Relaxed structures: PbSe

Hydrostatic pressure was applied to PbSe. The atoms and the lattice relaxed at each pressure.

PbSe (Fm-3m), at 0.5 GPa, relaxed in PBEsol (VASP):
{"group": "Fm-3m", "cell": {"a": 6.084}, "sites": [["Pb", "4a", 0, 0, 0], ["Se", "4b", 0, 0, 0.5]]}

PbSe (Fm-3m), at 0.5 GPa, relaxed in PBE (GPAW):
{"group": "Fm-3m", "cell": {"a": 6.186}, "sites": [["Pb", "4a", 0, 0, 0], ["Se", "4b", 0, 0, 0.5]]}

PbSe (Fm-3m), at 1 GPa, relaxed in PBEsol (VASP):
{"group": "Fm-3m", "cell": {"a": 6.066}, "sites": [["Pb", "4a", 0, 0, 0], ["Se", "4b", 0, 0, 0.5]]}

PbSe (Fm-3m), at 1.5 GPa, relaxed in PBEsol (VASP):
{"group": "Fm-3m", "cell": {"a": 6.05}, "sites": [["Pb", "4a", 0, 0, 0], ["Se", "4b", 0, 0, 0.5]]}

PbSe (Fm-3m), at 1.5 GPa, relaxed in PBE (GPAW):
{"group": "Fm-3m", "cell": {"a": 6.146}, "sites": [["Pb", "4a", 0, 0, 0], ["Se", "4b", 0, 0, 0.5]]}
